Relaxed structures: Hf2TiN

In Hf2TiN, a fraction x of the Ti atoms was replaced by Zr. Every composition used one cell of 16 atoms with 4 of these sites, and the atoms and the lattice relaxed.

Hf2TiN (Immm), relaxed in r2SCAN (VASP):
{"group": "Immm", "cell": {"a": 3.257, "b": 4.096, "c": 9.69}, "sites": [["Hf", "4i", 0, 0, 0.3443], ["N", "2d", 0, 0.5, 0], ["Ti", "2a", 0, 0, 0]]}

Hf8ZrTi3N4 (C2/m), relaxed in PBEsol (VASP):
{"group": "C2/m", "cell": {"a": 10.563, "b": 9.573, "c": 5.286, "beta": 104.34}, "sites": [["Hf", "4g", 0, 0.3436, 0], ["Hf", "4h", 0, 0.157, 0.5], ["Hf", "8j", 0.2472, 0.3433, 0.7454], ["N", "4i", 0.1233, 0.5, 0.8713], ["N", "4i", 0.132, 0, 0.3941], ["Ti", "2d", 0, 0.5, 0.5], ["Ti", "4i", 0.2469, 0.5, 0.2422], ["Zr", "2a", 0, 0, 0]]}

Hf4ZrTiN2 (C2/m), relaxed in r2SCAN (VASP):
{"group": "C2/m", "cell": {"a": 5.412, "b": 9.596, "c": 5.412, "beta": 106.0}, "sites": [["Hf", "4g", 0, 0.3428, 0], ["Hf", "4h", 0, 0.1573, 0.5], ["N", "4i", 0.2402, 0.5, 0.2604], ["Ti", "2d", 0, 0.5, 0.5], ["Zr", "2a", 0, 0, 0]]}

Hf4ZrTiN2 (C2/m), relaxed in PBEsol (VASP):
{"group": "C2/m", "cell": {"a": 5.374, "b": 9.525, "c": 5.376, "beta": 106.11}, "sites": [["Hf", "4g", 0, 0.3426, 0], ["Hf", "4h", 0, 0.1578, 0.5], ["N", "4i", 0.2406, 0.5, 0.2604], ["Ti", "2d", 0, 0.5, 0.5], ["Zr", "2a", 0, 0, 0]]}

Hf8Zr3TiN4 (C2/m), relaxed in PBEsol (VASP):
{"group": "C2/m", "cell": {"a": 10.618, "b": 9.453, "c": 5.479, "beta": 101.21}, "sites": [["Hf", "4g", 0, 0.3416, 0], ["Hf", "4h", 0, 0.159, 0.5], ["Hf", "8j", 0.2477, 0.3416, 0.7459], ["N", "4i", 0.1188, 0.5, 0.8583], ["N", "4i", 0.1263, 0, 0.3782], ["Ti", "2d", 0, 0.5, 0.5], ["Zr", "2a", 0, 0, 0], ["Zr", "4i", 0.2473, 0.5, 0.2441]]}

Hf2ZrN (C2/m), relaxed in r2SCAN (VASP):
{"group": "C2/m", "cell": {"a": 5.634, "b": 9.435, "c": 3.228, "beta": 124.89}, "sites": [["Hf", "4g", 0, 0.3407, 0], ["N", "2d", 0, 0.5, 0.5], ["Zr", "2a", 0, 0, 0]]}

Hf2ZrN (C2/m), relaxed in PBEsol (VASP):
{"group": "C2/m", "cell": {"a": 5.583, "b": 9.375, "c": 3.196, "beta": 124.83}, "sites": [["Hf", "4g", 0, 0.3404, 0], ["N", "2d", 0, 0.5, 0.5], ["Zr", "2a", 0, 0, 0]]}
